Crystal record: BaSr3N4I2 (P1)

BaSr3N4I2 was derived from Sr2N2I (C2/c) by replacing 25% of the Sr by Ba in an ordered pattern.

Method
The DFT code relaxed the cell in r2SCAN, with the DFT code's soft PAW datasets, plane waves to 500 eV, Gaussian smearing of 0.1 eV. A copy was also relaxed with the hybrid HSE06 and PBEsol.

Computing times, on virtual CPUs of a shared AMD EPYC server
Method | k-points | One run
r2SCAN | 8×5×8 | 3.1 min on 2 CPUs
PBEsol | 8×5×8 | 4 min on 1 CPU
HSE06 | 8×5×8 | 94 s on 12 CPUs
One run is the wall time to compute the 10-atom cell from scratch, at fixed geometry with those k-points, plus any analysis of its bands, orbitals and charges, which differs between methods.

The formation energy's elemental references include the I2 molecule. HSE06 tends to make a metal's bands too wide and its moments too large, so a GGA is often nearer to measurement. The density of states is a broadened average over interpolated bands, and can be 20% or more from the value at the Fermi level itself. The k-mesh alone can make changes of about 3% in the density of states, so its trend here is hardly resolved. A review of the runs doubts the band gap and density of states from HSE06, as a missing or small moment may come from starting with too little spin, or none.

Structure
The crystal is triclinic (P1). Its primitive cell in POSCAR format:
BaSr3N4I2
1.0
0.0099 4.2988 -0.0024
-1.3175 -0.0067 6.9833
8.0693 -2.1312 0.0054
N Ba Sr I
4 1 3 2
Direct
0.5987 0.5342 0.4604
0.4146 0.481 0.5492
0.1366 0.9697 0.5534
0.8673 0.021 0.4627
0.3609 0.1574 0.3084
0.6341 0.8413 0.6847
0.0493 0.3406 0.6767
0.9601 0.6618 0.326
0.7142 0.2532 0.9828
0.2644 0.7399 0.9956

Properties
Method | Formation energy (eV/atom) | Volume per atom (Å³) | Bulk modulus (GPa) | Density of states within 0.4 eV of E_F (states/eV per atom)
r2SCAN | −1.168 | 24.24 | n/a | 0.40
HSE06 | −0.964 | 24.23 | n/a | 0.17
PBEsol | −1.116 | 23.22 | 41 | 0.40

It has no band gap in r2SCAN, and the states at the Fermi level are mainly N p. It has none in HSE06 either.

Stability
At 0 K, r2SCAN finds no imaginary vibration at the zone centre. Its r2SCAN energy of mixing from Sr2N2I and Ba2N2I in the C2/c structure is +8 meV/atom.